Crystal record: Hf2TaW2N5 (P3m1)

Hf2TaW2N5 was derived from Ti2TaW2N5 (P3m1; itself made from WN by substitution) by replacing Ti by Hf.

We optimised the atoms and lattice with plane-wave r2SCAN in our DFT code, keeping the symmetry. For comparison we relaxed it with PBEsol (our DFT code).

Computing times, on virtual CPUs of a shared AMD EPYC server
Method | k-points | One run
r2SCAN (our DFT code) | 13×13×2 | 59 s on 1 CPU
PBEsol (our DFT code) | 13×13×2 | 38 s on 1 CPU
OFR2 (VASP) | 13×13×2 | not given
r2SCAN+SOC (VASP) | 13×13×2 | not given
HSE06 (our DFT code) | 12×12×2 | 64 s on 6 CPUs
HSEsol+SOC (our DFT code) | 12×12×2 | 2.9 min on 16 CPUs
One run is the wall time to compute the 10-atom cell from scratch, at fixed geometry with those k-points, plus any analysis of its bands, orbitals and charges, which differs between methods.

The resistivity is only the part that phonons cause in a perfect, ordered crystal, by the Boltzmann equation with harmonic phonons and no thermal expansion. In tests, half of 74 compounds measured 1.1 to 2 times r2SCAN's value, or 1.2 to 2.1 times PBEsol's, in part from their defects. A quarter measured more, carbides often several times as much, and a few about a third less than was computed. Spin-orbit coupling is left out, and can matter with Hf or Ta or W: in tests with Ta, W, Re, Ir and Pt, leaving it out put the resistivity 4 to 36% low. The mean over directions is the inverse of the mean conductivity, and is near a polycrystal's value.

Formation energy (eV/atom): r2SCAN gives −0.948, PBEsol gives −0.996
Volume per atom (Å³): r2SCAN gives 10.93, PBEsol gives 10.77
Resistivity from phonons at 300 K (mean over directions), in μΩ cm: r2SCAN gives 50.6, PBEsol gives 38.5
Bulk modulus (GPa): PBEsol gives 327

It has no band gap in r2SCAN, and the states at the Fermi level are mainly Hf d and W d. It has none in HSE06 or HSEsol+SOC either. LDA in the program Quantum ESPRESSO disagrees on the formation energy, giving −1.260 eV/atom.

At 0 K, r2SCAN finds no imaginary vibration in a supercell of 500 atoms.

The crystal is trigonal (P3m1). Its primitive cell in extended XYZ format, in Å:
10
Lattice="2.9612 0 0 -1.4806 2.5645 0 0 0 14.3954" pbc="T T T"
N 1.481 0.855 0.14
N 1.481 0.855 2.993
N 1.481 0.855 5.727
N 1.481 0.855 8.44
N 1.481 0.855 11.502
Hf 0 0 10.042
Hf 0 0 12.971
Ta 0 0 1.5
W 0 0 4.342
W 0 0 7.123